Relaxed structures: Y3Sc2Al2N7

In Y3Sc2Al2N7, one N atom in 21 (next to 3 Al and 3 Y) was replaced by O, S or As. All runs used one cell of 42 atoms, in which the atoms and the lattice relaxed.

Y3Sc2Al2N7 (C2/m), relaxed in PBEsol:
{"group": "C2/m", "cell": {"a": 5.575, "b": 3.219, "c": 18.308, "beta": 95.83}, "sites": [["Al", "4i", 0.0671, 0.5, 0.7014], ["N", "2d", 0, 0.5, 0.5], ["N", "4i", 0.0794, 0, 0.2378], ["N", "4i", 0.1401, 0.5, 0.9204], ["N", "4i", 0.2133, 0, 0.64], ["Sc", "4i", 0.1432, 0, 0.4296], ["Y", "2a", 0, 0, 0], ["Y", "4i", 0.2198, 0.5, 0.1593]]}

O substituting for N (next to 3 Al and 3 Y) in Y3Sc2Al2N7 (C2/m), 1 in 21, spin-polarized, relaxed in PBEsol:
42
Lattice="-4.8142 -2.7838 -0.0034 0.0001 -5.5678 -0.0068 0.0003 -1.8338 18.2595" pbc="T T T"
Y -3.209 -5.567 0.012
Y 0 -5.567 0.012
Y -1.605 -2.784 0.012
N -4.813 -6.491 1.451
N -1.605 -6.49 1.451
N -3.211 -3.707 1.454
Y -3.209 -7.427 2.884
Y -1.605 -4.642 2.889
Y -0.001 -1.86 2.891
N -3.209 -5.562 4.364
N 0 -5.562 4.364
N -1.605 -2.778 4.369
Al -4.811 -6.488 5.426
Al -1.605 -6.493 5.426
Al -3.212 -3.704 5.429
N -3.21 -7.412 6.586
N -1.605 -4.629 6.594
N 0 -1.844 6.593
Sc -3.205 -5.555 7.81
Sc -0.004 -5.555 7.81
Sc -1.605 -2.777 7.814
N -4.809 -6.483 9.141
N -1.605 -6.491 9.141
N -3.214 -3.699 9.144
Sc -3.21 -7.415 10.348
Sc -4.813 -4.631 10.352
Sc -1.605 -4.631 10.42
N -3.193 -5.551 11.707
N -0.016 -5.551 11.707
N -1.605 -2.793 11.711
Al -1.604 -6.606 12.751
Al -4.715 -6.424 12.758
Al -3.308 -3.64 12.761
N -3.209 -7.407 13.885
N 0 -1.84 13.892
O -1.604 -4.614 13.961
Y -4.808 -8.328 15.394
Y -3.215 -5.545 15.398
Y -1.604 -2.748 15.404
N -4.811 -6.472 16.774
N -1.604 -6.474 16.775
N -3.212 -3.689 16.778

S substituting for N (next to 3 Al and 3 Y) in Y3Sc2Al2N7 (C2/m), 1 in 21, relaxed in PBEsol:
42
Lattice="-4.851 -2.811 -0.008 0.0013 -5.6243 -0.0134 0.0052 -1.8309 18.4204" pbc="T T T"
Y -4.847 -8.435 0.084
Y -3.235 -5.623 0.091
Y -1.616 -2.812 0.078
N -1.615 -6.551 1.492
N -3.231 -3.743 1.505
N 0 -3.744 1.506
Y -3.235 -7.502 2.947
Y -4.849 -4.69 2.954
Y -1.616 -4.692 2.958
N -3.233 -5.622 4.385
N 0.001 -5.623 4.386
N -1.617 -2.809 4.384
Al -1.615 -6.559 5.479
Al -4.843 -6.55 5.48
Al -3.24 -3.738 5.487
N -3.231 -7.484 6.597
N -1.615 -4.668 6.61
N 0.001 -1.861 6.611
Sc -3.222 -5.605 7.858
Sc -0.008 -5.606 7.859
Sc -1.616 -2.807 7.866
N -1.615 -6.547 9.139
N -3.23 -3.739 9.15
N -0.002 -3.74 9.152
Sc -3.237 -7.487 10.371
Sc -4.846 -4.676 10.377
Sc -1.615 -4.671 10.506
N -4.838 -8.463 11.663
N -3.243 -5.646 11.669
N -1.62 -2.757 11.686
Al -1.607 -6.817 12.814
Al -4.568 -6.337 12.871
Al -3.499 -3.525 12.869
S -1.61 -4.638 13.892
N -3.231 -7.45 13.994
N -4.84 -4.639 14.001
Y -4.783 -8.415 15.65
Y -3.287 -5.603 15.659
Y -1.61 -2.688 15.651
N -1.61 -6.494 16.994
N -3.21 -3.706 17.003
N -0.011 -3.707 17.004

As substituting for N (next to 3 Al and 3 Y) in Y3Sc2Al2N7 (C2/m), 1 in 21, relaxed in PBEsol:
42
Lattice="-4.9031 -2.8281 0.0001 0.0016 -5.659 0.0037 0.007 -1.8985 18.3956" pbc="T T T"
Y -4.9 -8.484 0.133
Y -3.266 -5.655 0.132
Y -1.632 -2.826 0.119
N -1.632 -6.608 1.502
N -3.267 -3.777 1.5
N 0.001 -3.778 1.501
Y -3.267 -7.54 3.003
Y -1.633 -4.711 3.008
Y 0 -1.882 3
N -3.269 -5.659 4.352
N 0.002 -5.66 4.353
N -1.634 -2.829 4.35
Al -4.891 -6.599 5.519
Al -1.632 -6.616 5.52
Al -3.278 -3.77 5.517
N -3.266 -7.549 6.56
N -1.632 -4.72 6.569
N 0.001 -1.891 6.558
Sc -3.251 -5.652 7.892
Sc -0.013 -5.653 7.894
Sc -1.633 -2.85 7.891
N -1.633 -6.597 9.099
N -3.261 -3.779 9.096
N -0.006 -3.78 9.098
Sc -3.266 -7.546 10.384
Sc 0 -1.889 10.382
Sc -1.632 -4.719 10.58
N -4.809 -8.541 11.597
N -3.358 -5.706 11.593
N -1.638 -2.733 11.59
Al -1.622 -7.035 12.916
Al -4.53 -6.408 12.909
Al -3.619 -3.579 12.897
As -1.624 -4.729 13.754
N -3.257 -7.559 14.023
N -4.893 -4.729 14.021
Y -4.845 -8.528 15.65
Y -3.305 -5.699 15.651
Y -1.625 -2.79 15.65
N -4.895 -6.619 17.011
N -1.624 -6.617 17.012
N -3.259 -3.79 17.01
